Crystal record: MgZrIr6Si4 (P6/mmm)

MgZrIr6Si4 was derived from CaZrRh6Si4 (P6/mmm; itself made from YRu3Si2 by substitution) by replacing Rh by Ir, then replacing Ca by Mg.

The geometry is from PBE (GPAW, 550 eV cutoff) under symmetry constraints. Values from the machine-learned potential PET-OMat-S follow a separate relaxation.

Computing times, on virtual CPUs of a shared server
Method | k-points | One run
PBE (GPAW) | 7×7×4 | 3.5 min on 2 CPUs
PET-OMat-S | n/a | under 1 s on 1 CPU
One run is the wall time to compute the 12-atom cell from scratch, at fixed geometry with those k-points, plus any analysis of its bands, orbitals and charges, which differs between methods.

A machine-learned potential finds that this structure, once disturbed, distorts and gains at least 115 meV per atom. The density of states is a broadened average over interpolated bands, and can be 20% or more from the value at the Fermi level itself.

Property | PBE | PET-OMat-S
Formation energy (eV/atom) | −0.561 | −0.569
Volume per atom (Å³) | 15.95 | 15.96
Density of states within 0.4 eV of E_F (states/eV per atom) | 0.37 | n/a

It has no band gap in PBE, and the states at the Fermi level are mainly Ir d.

At 0 K, PET-OMat-S finds it unstable, with imaginary vibration at the zone centre (down to 117i cm⁻¹).

data_MgZrIr6Si4
_symmetry_space_group_name_H-M 'P6/mmm'
_symmetry_Int_Tables_number 191
_cell_length_a 5.467
_cell_length_b 5.467
_cell_length_c 7.397
_cell_angle_alpha 90
_cell_angle_beta 90
_cell_angle_gamma 120
loop_
_atom_site_label
_atom_site_fract_x
_atom_site_fract_y
_atom_site_fract_z
Si1 0.3333 0.6667 0
Si2 0.3333 0.6667 0.5
Mg1 0 0 0.5
Zr1 0 0 0
Ir1 0 0.5 0.2472